Orthorhombic Fe5Co3Ni2 from first principles

The starting structure is that of CoFe (Pm-3m), with 2/5 of the Co replaced by Ni in one ordered arrangement.

Method
Our DFT code relaxed the cell in PBE, with our DFT code's soft PAW datasets, plane waves to 420 eV, Gaussian smearing of 0.1 eV. That geometry also served for all-electron LDA (FLEUR). A copy was also relaxed with the machine-learned potential MACE-MPA-0 and r2SCAN (our DFT code).

Computing times, on virtual CPUs of a shared Intel Xeon (Granite Rapids) server
Method | k-points | One run
PBE (our DFT code) | 9×9×11 | 1.9 min on 12 CPUs
r2SCAN (our DFT code) | 9×9×11 | 77 s on 16 CPUs
MACE-MPA-0 | n/a | under 1 s on 1 CPU
One run is the wall time to compute the 10-atom cell from scratch, at fixed geometry with those k-points, plus any analysis of its bands, orbitals and charges, which differs between methods.

The density of states is a broadened average over interpolated bands, and can be 20% or more from the value at the Fermi level itself. Bulk Fe5Co3Ni2 was computed with parallel spins. At its relaxed geometry under PBE, one antiparallel start ends about 60 meV per magnetic atom higher, and no other order was tried.

Properties
Property | PBE | MACE-MPA-0 | r2SCAN | LDA
Formation energy (eV/atom) | −0.004 | −0.006 | −0.123 | n/a
Spin moment per atom (μB) | 2.01 | n/a | 2.22 | 1.95
Volume per atom (Å³) | 11.50 | 11.70 | 11.46 | n/a
Density of states at E_F (states/eV per atom) | 1.06 | n/a | 0.86 | 1.17

It has no band gap in PBE, and the states at the Fermi level are mainly Fe d and Co d.

Stability
At 0 K, MACE-MPA-0 finds it unstable against strain.

Structure
The crystal is orthorhombic (Cmmm). Its primitive cell in extended XYZ format, in Å:
10
Lattice="1.9223 -9.5952 0 1.9223 9.5952 0 0 0 3.1169" pbc="T T T"
Fe 1.922 -7.667 0
Fe 1.922 3.839 0
Fe 1.922 -3.839 0
Fe 1.922 7.667 0
Fe 1.922 0 0
Co 1.922 1.957 1.558
Co 1.922 -1.957 1.558
Co 0 0 1.558
Ni 1.922 -5.725 1.558
Ni 1.922 5.725 1.558